Relaxed structures: FeCoSi2

In FeCoSi2, every Co atom was replaced by Ni, Rh, Ir or Pt. Each began in the structure of FeCoSi2, and the atoms and the lattice relaxed within its symmetry.

FeCoSi2 (P4/mmm), spin-polarized, relaxed in PBEsol (our DFT code):
{"group": "P4/mmm", "cell": {"a": 3.878, "c": 2.75}, "sites": [["Co", "1c", 0.5, 0.5, 0], ["Fe", "1a", 0, 0, 0], ["Si", "2e", 0, 0.5, 0.5]]}

FeCoSi2 (P4/mmm), spin-polarized, relaxed in mBEEF (VASP):
{"group": "P4/mmm", "cell": {"a": 3.876, "c": 2.705}, "sites": [["Co", "1c", 0.5, 0.5, 0], ["Fe", "1a", 0, 0, 0], ["Si", "2e", 0, 0.5, 0.5]]}

FeCoSi2 (P4/mmm), spin-polarized, relaxed in HSE06 (our DFT code):
{"group": "P4/mmm", "cell": {"a": 3.879, "c": 2.726}, "sites": [["Co", "1c", 0.5, 0.5, 0], ["Fe", "1a", 0, 0, 0], ["Si", "2e", 0, 0.5, 0.5]]}

FeNiSi2 (P4/mmm), spin-polarized, unstable to distortion according to a learned potential, relaxed in PBEsol (our DFT code):
{"group": "P4/mmm", "cell": {"a": 3.914, "c": 2.774}, "sites": [["Fe", "1a", 0, 0, 0], ["Ni", "1c", 0.5, 0.5, 0], ["Si", "2e", 0, 0.5, 0.5]]}

FeNiSi2 (P4/mmm), spin-polarized, unstable to distortion according to a learned potential, relaxed in mBEEF (VASP):
{"group": "P4/mmm", "cell": {"a": 3.841, "c": 2.868}, "sites": [["Fe", "1a", 0, 0, 0], ["Ni", "1c", 0.5, 0.5, 0], ["Si", "2e", 0, 0.5, 0.5]]}

FeNiSi2 (P4/mmm), spin-polarized, unstable to distortion according to a learned potential, relaxed in HSE06 (our DFT code):
{"group": "P4/mmm", "cell": {"a": 3.85, "c": 2.911}, "sites": [["Fe", "1a", 0, 0, 0], ["Ni", "1c", 0.5, 0.5, 0], ["Si", "2e", 0, 0.5, 0.5]]}

FeRhSi2 (P4/mmm), spin-polarized, relaxed in PBEsol (our DFT code):
{"group": "P4/mmm", "cell": {"a": 3.968, "c": 2.963}, "sites": [["Fe", "1a", 0, 0, 0], ["Rh", "1c", 0.5, 0.5, 0], ["Si", "2e", 0, 0.5, 0.5]]}

FeRhSi2 (P4/mmm), spin-polarized, relaxed in mBEEF (VASP):
{"group": "P4/mmm", "cell": {"a": 4.02, "c": 2.859}, "sites": [["Fe", "1a", 0, 0, 0], ["Rh", "1c", 0.5, 0.5, 0], ["Si", "2e", 0, 0.5, 0.5]]}

FeRhSi2 (P4/mmm), spin-polarized, relaxed in HSE06 (our DFT code):
{"group": "P4/mmm", "cell": {"a": 4.06, "c": 2.882}, "sites": [["Fe", "1a", 0, 0, 0], ["Rh", "1c", 0.5, 0.5, 0], ["Si", "2e", 0, 0.5, 0.5]]}

FeIrSi2 (P4/mmm), unstable to distortion according to a learned potential, relaxed in PBEsol (our DFT code):
{"group": "P4/mmm", "cell": {"a": 3.883, "c": 3.137}, "sites": [["Fe", "1a", 0, 0, 0], ["Ir", "1c", 0.5, 0.5, 0], ["Si", "2e", 0, 0.5, 0.5]]}

FeIrSi2 (P4/mmm), unstable to distortion according to a learned potential, relaxed in mBEEF (VASP):
{"group": "P4/mmm", "cell": {"a": 3.858, "c": 3.109}, "sites": [["Fe", "1a", 0, 0, 0], ["Ir", "1c", 0.5, 0.5, 0], ["Si", "2e", 0, 0.5, 0.5]]}

FeIrSi2 (P4/mmm), unstable to distortion according to a learned potential, relaxed in HSE06 (our DFT code):
{"group": "P4/mmm", "cell": {"a": 3.871, "c": 3.13}, "sites": [["Fe", "1a", 0, 0, 0], ["Ir", "1c", 0.5, 0.5, 0], ["Si", "2e", 0, 0.5, 0.5]]}

FePtSi2 (P4/mmm), spin-polarized, unstable to distortion according to a learned potential, relaxed in PBEsol (our DFT code):
{"group": "P4/mmm", "cell": {"a": 4.004, "c": 3.109}, "sites": [["Fe", "1a", 0, 0, 0], ["Pt", "1c", 0.5, 0.5, 0], ["Si", "2e", 0, 0.5, 0.5]]}

FePtSi2 (P4/mmm), spin-polarized, unstable to distortion according to a learned potential, relaxed in mBEEF (VASP):
{"group": "P4/mmm", "cell": {"a": 4.006, "c": 3.058}, "sites": [["Fe", "1a", 0, 0, 0], ["Pt", "1c", 0.5, 0.5, 0], ["Si", "2e", 0, 0.5, 0.5]]}

FePtSi2 (P4/mmm), spin-polarized, unstable to distortion according to a learned potential, relaxed in HSE06 (our DFT code):
{"group": "P4/mmm", "cell": {"a": 4.041, "c": 3.122}, "sites": [["Fe", "1a", 0, 0, 0], ["Pt", "1c", 0.5, 0.5, 0], ["Si", "2e", 0, 0.5, 0.5]]}

FeRhSi2 (P4/mmm), held on the lattice of FeCoSi2, spin-polarized, relaxed in r2SCAN (our DFT code):
{"group": "P4/mmm", "cell": {"a": 3.888, "c": 2.732}, "sites": [["Fe", "1a", 0, 0, 0], ["Rh", "1c", 0.5, 0.5, 0], ["Si", "2e", 0, 0.5, 0.5]]}

FeRhSi2 (P4/mmm), held on the lattice of FeCoSi2, spin-polarized, relaxed in PBEsol (our DFT code):
{"group": "P4/mmm", "cell": {"a": 3.877, "c": 2.75}, "sites": [["Fe", "1a", 0, 0, 0], ["Rh", "1c", 0.5, 0.5, 0], ["Si", "2e", 0, 0.5, 0.5]]}

FeRhSi2 (P4/mmm), held on the lattice of FeCoSi2, spin-polarized, relaxed in mBEEF (VASP):
{"group": "P4/mmm", "cell": {"a": 3.876, "c": 2.705}, "sites": [["Fe", "1a", 0, 0, 0], ["Rh", "1c", 0.5, 0.5, 0], ["Si", "2e", 0, 0.5, 0.5]]}

FeRhSi2 (P4/mmm), held on the lattice of FeCoSi2, spin-polarized, relaxed in HSE06 (our DFT code):
{"group": "P4/mmm", "cell": {"a": 3.879, "c": 2.726}, "sites": [["Fe", "1a", 0, 0, 0], ["Rh", "1c", 0.5, 0.5, 0], ["Si", "2e", 0, 0.5, 0.5]]}
